Relaxed structures: CoBr2

In a sheet of CoBr2, a fraction x of the Co atoms was replaced by Zn. Every composition used one cell of 12 atoms with 4 of these sites, and the atoms and the in-plane lattice relaxed.

A sheet of CoBr2, spin-polarized, relaxed in PBEsol (GPAW):
12
Lattice="7.2709 0 0 -3.6355 6.2968 0 0 0 15.856" pbc="T T F"
Br 0 2.099 6.503
Br 3.635 2.099 6.503
Br -1.818 5.247 6.503
Br 1.818 5.247 6.503
Co 0 0 7.928
Co 3.635 0 7.928
Co -1.818 3.148 7.928
Co 1.818 3.148 7.928
Br 1.818 1.049 9.353
Br 5.453 1.049 9.353
Br 0 4.198 9.353
Br 3.635 4.198 9.353

A sheet of ZnCo3Br8, spin-polarized, relaxed in r2SCAN (VASP):
12
Lattice="7.493 0 0 -3.7465 6.4892 0 0 0 15.8577" pbc="T T F"
Br 0 2.178 6.49
Br 3.747 2.163 6.507
Br -1.86 5.4 6.49
Br 1.86 5.4 6.49
Zn 0 0 7.929
Co 3.747 0 7.929
Co -1.873 3.245 7.929
Co 1.873 3.245 7.929
Br 1.886 1.089 9.367
Br 5.607 1.089 9.367
Br 0 4.326 9.351
Br 3.747 4.311 9.367

A sheet of ZnCo3Br8, spin-polarized, relaxed in PBEsol (GPAW):
12
Lattice="7.3496 0 0 -3.6748 6.365 0 0 0 15.8577" pbc="T T F"
Br 3.675 2.122 6.514
Br 0 2.152 6.502
Br -1.811 5.289 6.502
Br 1.811 5.289 6.502
Zn 0 0 7.929
Co 3.675 0 7.929
Co -1.837 3.182 7.929
Co 1.837 3.182 7.929
Br 0 4.243 9.344
Br 1.864 1.076 9.356
Br 5.486 1.076 9.356
Br 3.675 4.213 9.356

A sheet of ZnCoBr4, spin-polarized, relaxed in r2SCAN (VASP):
12
Lattice="7.505 0.0076 0 -3.7459 6.4881 0 0 0 15.8563" pbc="T T F"
Br 0.016 2.172 6.471
Br 3.743 2.161 6.492
Br -1.857 5.416 6.471
Br 1.87 5.405 6.492
Zn 0 0 7.928
Co 3.753 0.004 7.928
Zn -1.873 3.244 7.928
Co 1.88 3.248 7.928
Br 1.889 1.091 9.364
Br 5.616 1.08 9.385
Br 0.016 4.335 9.364
Br 3.743 4.324 9.385

A sheet of ZnCoBr4, spin-polarized, relaxed in PBEsol (GPAW):
12
Lattice="7.3838 0.077 0 -3.6253 6.2791 0 0 0 15.8563" pbc="T T F"
Br 0.057 2.126 6.475
Br 3.686 2.128 6.482
Br -1.755 5.266 6.475
Br 1.873 5.268 6.482
Zn 0 0 7.928
Co 3.692 0.038 7.928
Zn -1.813 3.14 7.928
Co 1.879 3.178 7.928
Br 1.885 1.089 9.375
Br 5.514 1.09 9.381
Br 0.073 4.228 9.375
Br 3.701 4.23 9.381

A sheet of Zn3CoBr8, spin-polarized, relaxed in r2SCAN (VASP):
12
Lattice="7.5026 0 0 -3.7513 6.4974 0 0 0 15.8549" pbc="T T F"
Br -1.876 5.415 6.448
Br 0.013 2.173 6.473
Br 3.738 2.173 6.473
Br 1.876 5.4 6.473
Zn 0 0 7.927
Zn 3.751 0 7.927
Zn -1.876 3.249 7.927
Co 1.876 3.249 7.927
Br 1.876 1.098 9.382
Br 5.627 1.083 9.407
Br 0.013 4.324 9.382
Br 3.738 4.324 9.382

A sheet of Zn3CoBr8, spin-polarized, relaxed in PBEsol (GPAW):
12
Lattice="7.4255 0 0 -3.7128 6.4307 0 0 0 15.8549" pbc="T T F"
Br 0.026 2.159 6.491
Br 3.686 2.159 6.491
Br 1.856 5.328 6.491
Br -1.856 5.359 6.453
Zn 0 0 7.927
Zn 3.713 0 7.927
Zn -1.856 3.215 7.927
Co 1.856 3.215 7.927
Br 1.856 1.102 9.364
Br 5.569 1.072 9.402
Br 0.026 4.272 9.364
Br 3.686 4.272 9.364

A sheet of ZnBr2, relaxed in r2SCAN (VASP):
12
Lattice="7.5031 0 0 -3.7516 6.4979 0 0 0 15.8535" pbc="T T F"
Br 0 2.166 6.451
Br 3.752 2.166 6.451
Br -1.876 5.415 6.451
Br 1.876 5.415 6.451
Zn 0 0 7.927
Zn 3.752 0 7.927
Zn -1.876 3.249 7.927
Zn 1.876 3.249 7.927
Br 1.876 1.083 9.402
Br 5.627 1.083 9.402
Br 0 4.332 9.402
Br 3.752 4.332 9.402

A sheet of ZnBr2, relaxed in PBEsol (GPAW):
12
Lattice="7.4311 0 0 -3.7155 6.4355 0 0 0 15.8535" pbc="T T F"
Br 0 2.145 6.457
Br 3.716 2.145 6.457
Br -1.858 5.363 6.457
Br 1.858 5.363 6.457
Zn 0 0 7.927
Zn 3.716 0 7.927
Zn -1.858 3.218 7.927
Zn 1.858 3.218 7.927
Br 1.858 1.073 9.397
Br 5.573 1.073 9.397
Br 0 4.29 9.397
Br 3.716 4.29 9.397
